Trigonal Rb2KCu3AsP from first principles

Rb2KCu3AsP was derived from Rb2KCu3As2 (R-3m) by replacing 50% of the As by P in an ordered pattern.

How was it computed?
HSE06: hybrid DFT (VASP), gave the structure
r2SCAN: meta-GGA DFT (VASP), relaxed for itself
PET-OMAD-S: machine-learned potential, relaxed for itself
r2SCAN+D3(BJ): meta-GGA DFT (GPAW), at the HSE06 geometry

Computing times, on virtual CPUs of a shared Intel Xeon server
Method | k-points | One run
HSE06 (VASP) | 2×2×2 | not given
r2SCAN (VASP) | 5×5×5 | not given
r2SCAN+D3(BJ) (GPAW) | 5×5×5 | 5.7 min on 4 CPUs
MS1 (VASP) | 5×5×5 | not given
HSE12 (VASP) | 3×3×3 | not given
PET-OMAD-S | n/a | under 1 s on 1 CPU
One run is the wall time to compute the 8-atom cell from scratch, at fixed geometry with those k-points, plus any analysis of its bands, orbitals and charges, which differs between methods. Semilocal runs correct the energies, forces and stresses of HSE06 (VASP) for a coarse k-mesh, and a single run's time leaves them out.

The formation energy's elemental references include orthorhombic P. The HSE06 k-mesh is coarse, which can put its gap about 0.1 eV off.

Where are the atoms?
Trigonal, R3m (No. 160, hexagonal axes), with a = 6.007 Å, c = 20.421 Å
K 3a (0, 0, 0.0012)
Cu 9b (0.3426, 0.1713, 0.1654)
P 3a (0, 0, 0.7594)
As 3a (0, 0, 0.2407)
Rb 3a (0, 0, 0.5929), 3a (0, 0, 0.4097)

What does the calculation predict?
Property | Method and value
Band gap (eV) | HSE06 gives 2.11, r2SCAN gives 1.60, r2SCAN+D3(BJ) gives 1.60
Formation energy (eV/atom) | HSE06 gives −0.374, r2SCAN gives −0.367, PET-OMAD-S gives −0.242
Volume per atom (Å³) | HSE06 gives 26.58, r2SCAN gives 25.97, PET-OMAD-S gives 25.19
Bulk modulus (GPa) | HSE06 gives 22, r2SCAN gives 26, PET-OMAD-S gives 23
Harmonic-mean electron mass (m_e) | r2SCAN gives 0.480
Harmonic-mean hole mass (m_e) | r2SCAN gives 1.15
Shear modulus (GPa) | HSE06 gives 8, r2SCAN gives 8, PET-OMAD-S gives 7

In HSE06 the gap is direct.

What is known of its stability?
At 0 K, PBEsol in the program VASP finds no imaginary vibration at the zone centre.